Relaxed structures: V3Co

In V3Co, every Co atom was replaced by Ni, Ir or Pt. Each began in the structure of V3Co, and the atoms and the lattice relaxed within its symmetry.

V3Ni (Pm-3n), relaxed in PBE (VASP):
{"group": "Pm-3n", "cell": {"a": 4.67}, "sites": [["Ni", "2a", 0, 0, 0], ["V", "6c", 0, 0.5, 0.25]]}

V3Pt (Pm-3n), held on the lattice of V3Co, relaxed in PBE (VASP):
{"group": "Pm-3n", "cell": {"a": 4.648}, "sites": [["Pt", "2a", 0, 0, 0], ["V", "6c", 0, 0.5, 0.25]]}
